Relaxed structures: Mg2STe

Films of Mg2STe with (11-20) faces were cut to different thicknesses. Each has the bulk's composition, and bare surfaces. Indices refer to the conventional cell of the ordered crystal (R3m). The in-plane lattice was held at the bulk's, and all atoms relaxed.

Mg2STe (R3m), relaxed in HSE06 (our DFT code):
{"group": "R3m", "cell": {"a": 4.271, "c": 21.137}, "sites": [["Mg", "3a", 0, 0, 0.0003], ["Mg", "3a", 0, 0, 0.4808], ["S", "3a", 0, 0, 0.116], ["Te", "3a", 0, 0, 0.6127]]}

The (11-20) surface of Mg2STe (R3m), 6.4 Å film, relaxed in HSE06 (our DFT code):
12
Lattice="7.4639 -0.0007 0 -2.4433 6.9824 0 0 0 17.2563" pbc="T T F"
Te -1.018 6.231 6.168
S 4.035 2.602 6.609
Mg 6.165 3.608 6.739
Mg 3.855 0.248 6.942
Te 0.395 2.614 8.628
Mg 3.019 3.552 8.628
S 2.816 6.097 8.628
Mg -2.251 6.837 8.628
Mg 3.855 0.248 10.315
Mg 6.165 3.608 10.517
S 4.035 2.602 10.647
Te -1.018 6.231 11.088

The (11-20) surface of Mg2STe (R3m), 6.4 Å film, relaxed in PBEsol (Quantum ESPRESSO):
12
Lattice="7.4382 -0.0008 0 -2.435 6.9588 0 0 0 17.2563" pbc="T T F"
Te -1.033 6.221 6.157
S 4.015 2.6 6.594
Mg 6.152 3.599 6.757
Mg 3.83 0.248 6.956
Te 0.416 2.591 8.628
Mg 3.031 3.539 8.628
S 2.807 6.068 8.628
Mg -2.234 6.792 8.628
Mg 3.83 0.248 10.3
Mg 6.152 3.599 10.499
S 4.015 2.6 10.662
Te -1.033 6.221 11.099

The (11-20) surface of Mg2STe (R3m), 6.4 Å film, relaxed in r2SCAN (our DFT code):
12
Lattice="7.4631 -0.0029 0 -2.4451 6.9876 0 0 0 17.2563" pbc="T T F"
Te -1.021 6.235 6.164
S 4.034 2.602 6.61
Mg 6.164 3.609 6.734
Mg 3.857 0.246 6.936
Te 0.393 2.618 8.628
Mg 3.015 3.554 8.628
S 2.814 6.099 8.628
Mg -2.252 6.844 8.628
Mg 3.857 0.246 10.32
Mg 6.164 3.609 10.522
S 4.034 2.602 10.647
Te -1.021 6.235 11.092

The (11-20) surface of Mg2STe (R3m), 8.5 Å film, relaxed in HSE06 (our DFT code):
16
Lattice="7.4639 -0.0007 0 -2.4433 6.9824 0 0 0 19.3845" pbc="T T F"
Te -1.009 6.219 6.011
S 4.044 2.596 6.712
Mg 6.15 3.665 6.85
Mg 3.733 0.259 7.099
Mg -2.333 6.9 8.351
Mg 2.989 3.588 8.632
S 2.807 6.11 8.648
Te 0.35 2.641 8.745
Te -0.871 6.133 10.64
S 4.028 2.619 10.737
Mg 4.211 0.097 10.752
Mg -1.111 3.409 11.034
Mg 2.512 3.75 12.286
Mg 7.372 0.174 12.534
S 2.823 6.088 12.672
Te 0.213 2.728 13.373

The (11-20) surface of Mg2STe (R3m), 8.5 Å film, relaxed in PBEsol (Quantum ESPRESSO):
16
Lattice="7.4382 -0.0008 0 -2.435 6.9588 0 0 0 19.3845" pbc="T T F"
Te -1.016 6.2 5.992
S 4.031 2.591 6.706
Mg 6.139 3.663 6.9
Mg 3.687 0.263 7.142
Mg -2.327 6.872 8.327
Mg 2.996 3.577 8.634
S 2.798 6.084 8.656
Te 0.367 2.622 8.785
Te -0.851 6.101 10.6
S 4.016 2.604 10.729
Mg 4.214 0.097 10.751
Mg -1.11 3.393 11.057
Mg 2.469 3.742 12.242
Mg 7.356 0.183 12.485
S 2.814 6.071 12.679
Te 0.201 2.721 13.393

The (11-20) surface of Mg2STe (R3m), 8.5 Å film, relaxed in r2SCAN (our DFT code):
16
Lattice="7.4631 -0.0029 0 -2.4451 6.9876 0 0 0 19.3845" pbc="T T F"
Te -1.014 6.225 6.008
S 4.042 2.596 6.713
Mg 6.148 3.665 6.838
Mg 3.736 0.255 7.09
Mg -2.332 6.906 8.355
Mg 2.987 3.59 8.634
S 2.806 6.113 8.646
Te 0.348 2.646 8.737
Te -0.875 6.139 10.648
S 4.028 2.619 10.739
Mg 4.21 0.096 10.751
Mg -1.109 3.413 11.03
Mg 2.514 3.749 12.294
Mg 7.371 0.171 12.546
S 2.82 6.089 12.672
Te 0.208 2.731 13.376

The (11-20) surface of Mg2STe (R3m), 10.6 Å film, relaxed in HSE06 (our DFT code):
20
Lattice="7.4639 -0.0007 0 -2.4433 6.9824 0 0 0 21.5126" pbc="T T F"
Te -1.039 6.255 6.04
S 3.995 2.602 6.735
Mg 6.096 3.671 6.732
Mg 3.718 0.263 7.129
Mg -2.332 6.902 8.418
Te 0.351 2.654 8.553
Mg 2.97 3.589 8.691
S 2.797 6.116 8.699
Mg 4.215 0.101 10.756
S 4.032 2.629 10.756
Mg -1.111 3.432 10.756
Te -0.928 6.191 10.756
Mg 2.97 3.589 12.822
S 2.797 6.116 12.814
Te 0.351 2.654 12.96
Mg -2.332 6.902 13.095
Mg 3.718 0.263 14.384
S 3.995 2.602 14.778
Mg 6.096 3.671 14.781
Te -1.039 6.255 15.473

The (11-20) surface of Mg2STe (R3m), 10.6 Å film, relaxed in PBEsol (Quantum ESPRESSO):
20
Lattice="7.4382 -0.0008 0 -2.435 6.9588 0 0 0 21.5126" pbc="T T F"
Te -1.055 6.245 6.032
S 3.97 2.597 6.729
Mg 6.077 3.666 6.761
Mg 3.676 0.265 7.169
Mg -2.322 6.868 8.417
Te 0.367 2.639 8.563
Mg 2.977 3.577 8.7
S 2.787 6.088 8.707
Mg 4.215 0.099 10.756
S 4.026 2.613 10.756
Mg -1.095 3.419 10.756
Te -0.917 6.176 10.756
Mg 2.977 3.577 12.813
S 2.787 6.088 12.806
Te 0.367 2.639 12.95
Mg -2.322 6.868 13.096
Mg 3.676 0.265 14.344
S 3.97 2.597 14.783
Mg 6.077 3.666 14.752
Te -1.055 6.245 15.481

The (11-20) surface of Mg2STe (R3m), 10.6 Å film, relaxed in r2SCAN (our DFT code):
20
Lattice="7.4631 -0.0029 0 -2.4451 6.9876 0 0 0 21.5126" pbc="T T F"
Te -1.043 6.259 6.035
S 3.995 2.601 6.735
Mg 6.096 3.671 6.725
Mg 3.72 0.26 7.122
Mg -2.333 6.908 8.417
Te 0.349 2.658 8.551
Mg 2.968 3.591 8.691
S 2.795 6.119 8.698
Mg 4.213 0.1 10.756
S 4.03 2.63 10.756
Mg -1.112 3.436 10.756
Te -0.931 6.196 10.756
Mg 2.968 3.591 12.822
S 2.795 6.119 12.815
Te 0.349 2.658 12.961
Mg -2.333 6.908 13.096
Mg 3.72 0.26 14.391
S 3.995 2.601 14.778
Mg 6.096 3.671 14.787
Te -1.043 6.259 15.478

The (11-20) surface of Mg2STe (R3m), 12.8 Å film, relaxed in HSE06 (our DFT code):
24
Lattice="7.4639 -0.0007 0 -2.4433 6.9824 0 0 0 23.6408" pbc="T T F"
Te -1.052 6.247 5.974
S 3.989 2.595 6.803
Mg 6.081 3.689 6.77
Mg 3.658 0.254 7.174
Mg -2.386 6.921 8.312
Te 0.338 2.658 8.588
Mg 2.958 3.599 8.742
S 2.774 6.123 8.72
Te -0.91 6.193 10.584
Mg 4.2 0.108 10.804
S 4.04 2.638 10.82
Mg -1.102 3.452 10.809
Mg 2.978 3.599 12.837
S 2.819 6.129 12.821
Mg -2.323 6.943 12.831
Te 0.311 2.702 13.056
Mg 4.18 0.108 14.899
S 3.996 2.632 14.921
Te -0.883 6.149 15.052
Mg -1.164 3.43 15.328
Mg 2.437 3.745 16.467
S 2.767 6.086 16.837
Mg 7.302 0.198 16.871
Te 0.17 2.756 17.666

The (11-20) surface of Mg2STe (R3m), 12.8 Å film, relaxed in PBEsol (Quantum ESPRESSO):
24
Lattice="7.4382 -0.0008 0 -2.435 6.9588 0 0 0 23.6408" pbc="T T F"
Te -1.068 6.231 5.959
S 3.968 2.585 6.815
Mg 6.062 3.688 6.819
Mg 3.596 0.253 7.232
Mg -2.391 6.893 8.292
Te 0.355 2.641 8.619
S 2.759 6.095 8.735
Mg 2.967 3.588 8.762
Te -0.896 6.177 10.555
Mg 4.199 0.11 10.81
S 4.039 2.625 10.828
Mg -1.08 3.442 10.833
Mg 2.981 3.589 12.831
S 2.822 6.104 12.813
Mg -2.298 6.921 12.807
Te 0.321 2.698 13.086
Mg 4.184 0.109 14.879
S 3.977 2.615 14.906
Te -0.863 6.12 15.022
Mg -1.174 3.414 15.348
Mg 2.379 3.732 16.409
Mg 7.279 0.208 16.822
S 2.751 6.064 16.826
Te 0.15 2.752 17.681

The (11-20) surface of Mg2STe (R3m), 12.8 Å film, relaxed in r2SCAN (our DFT code):
24
Lattice="7.4631 -0.0029 0 -2.4451 6.9876 0 0 0 23.6408" pbc="T T F"
Te -1.056 6.251 5.969
S 3.988 2.595 6.803
Mg 6.08 3.688 6.759
Mg 3.662 0.251 7.163
Mg -2.385 6.927 8.314
Te 0.336 2.661 8.582
Mg 2.956 3.601 8.742
S 2.773 6.126 8.718
Te -0.914 6.198 10.589
Mg 4.198 0.108 10.802
S 4.039 2.639 10.821
Mg -1.103 3.456 10.805
Mg 2.975 3.602 12.838
S 2.816 6.133 12.82
Mg -2.325 6.949 12.836
Te 0.309 2.704 13.052
Mg 4.178 0.107 14.899
S 3.995 2.632 14.923
Te -0.886 6.155 15.058
Mg -1.163 3.433 15.327
Mg 2.439 3.745 16.478
S 2.765 6.088 16.838
Mg 7.302 0.194 16.882
Te 0.166 2.757 17.672
